Relaxed structures: BaBiO3

In BaBiO3, every Bi atom was replaced by P, As or Sb. Each began in the structure of BaBiO3, and the atoms and the lattice relaxed within its symmetry.

BaPO3 (Fm-3m), unstable to distortion according to a learned potential, relaxed in PBEsol (our DFT code):
{"group": "Fm-3m", "cell": {"a": 7.772}, "sites": [["Ba", "8c", 0.25, 0.25, 0.25], ["O", "24e", 0, 0, 0.2287], ["P", "4a", 0, 0, 0], ["P", "4b", 0, 0, 0.5]]}

BaPO3 (Fm-3m), unstable to distortion according to a learned potential, relaxed in LDA (VASP):
{"group": "Fm-3m", "cell": {"a": 7.715}, "sites": [["Ba", "8c", 0.25, 0.25, 0.25], ["O", "24e", 0, 0, 0.2289], ["P", "4a", 0, 0, 0], ["P", "4b", 0, 0, 0.5]]}

BaPO3 (Fm-3m), unstable to distortion according to a learned potential, relaxed in vdW-DF2 (VASP):
{"group": "Fm-3m", "cell": {"a": 8.056}, "sites": [["Ba", "8c", 0.25, 0.25, 0.25], ["O", "24e", 0, 0, 0.2272], ["P", "4a", 0, 0, 0], ["P", "4b", 0, 0, 0.5]]}

BaAsO3 (Fm-3m), unstable to distortion according to a learned potential, relaxed in LDA (VASP):
{"group": "Fm-3m", "cell": {"a": 7.96}, "sites": [["As", "4a", 0, 0, 0], ["As", "4b", 0, 0, 0.5], ["Ba", "8c", 0.25, 0.25, 0.25], ["O", "24e", 0, 0, 0.2364]]}

BaAsO3 (Fm-3m), unstable to distortion according to a learned potential, relaxed in vdW-DF2 (VASP):
{"group": "Fm-3m", "cell": {"a": 8.314}, "sites": [["As", "4a", 0, 0, 0], ["As", "4b", 0, 0, 0.5], ["Ba", "8c", 0.25, 0.25, 0.25], ["O", "24e", 0, 0, 0.2364]]}

BaSbO3 (R-3), relaxed in LDA (VASP):
{"group": "R-3", "cell": {"a": 5.947, "c": 14.422}, "sites": [["Ba", "6c", 0, 0, 0.2496], ["O", "18f", 0.0176, 0.4679, 0.7467], ["Sb", "3a", 0, 0, 0], ["Sb", "3b", 0, 0, 0.5]]}

BaSbO3 (R-3), relaxed in vdW-DF2 (VASP):
{"group": "R-3", "cell": {"a": 6.172, "c": 14.983}, "sites": [["Ba", "6c", 0, 0, 0.2495], ["O", "18f", 0.0188, 0.4671, 0.7463], ["Sb", "3a", 0, 0, 0], ["Sb", "3b", 0, 0, 0.5]]}

BaSbO3 (R-3), held on the lattice of BaBiO3, relaxed in HSE06 (our DFT code):
{"group": "R-3", "cell": {"a": 6.175, "c": 14.928}, "sites": [["Ba", "6c", 0, 0, 0.2487], ["O", "18f", 0.0232, 0.4835, 0.7454], ["Sb", "3a", 0, 0, 0], ["Sb", "3b", 0, 0, 0.5]]}

BaSbO3 (R-3), held on the lattice of BaBiO3, relaxed in PBEsol (our DFT code):
{"group": "R-3", "cell": {"a": 6.177, "c": 14.865}, "sites": [["Ba", "6c", 0, 0, 0.2482], ["O", "18f", 0.0217, 0.4715, 0.7465], ["Sb", "3a", 0, 0, 0], ["Sb", "3b", 0, 0, 0.5]]}

BaSbO3 (R-3), held on the lattice of BaBiO3, relaxed in r2SCAN (our DFT code):
{"group": "R-3", "cell": {"a": 6.195, "c": 14.965}, "sites": [["Ba", "6c", 0, 0, 0.2489], ["O", "18f", 0.0224, 0.4852, 0.7456], ["Sb", "3a", 0, 0, 0], ["Sb", "3b", 0, 0, 0.5]]}

BaSbO3 (R-3), held on the lattice of BaBiO3, relaxed in LDA (VASP):
{"group": "R-3", "cell": {"a": 6.149, "c": 14.743}, "sites": [["Ba", "6c", 0, 0, 0.2479], ["O", "18f", 0.0217, 0.4709, 0.7468], ["Sb", "3a", 0, 0, 0], ["Sb", "3b", 0, 0, 0.5]]}

BaSbO3 (R-3), held on the lattice of BaBiO3, relaxed in vdW-DF2 (VASP):
{"group": "R-3", "cell": {"a": 6.386, "c": 15.358}, "sites": [["Ba", "6c", 0, 0, 0.2481], ["O", "18f", 0.0227, 0.465, 0.7464], ["Sb", "3a", 0, 0, 0], ["Sb", "3b", 0, 0, 0.5]]}
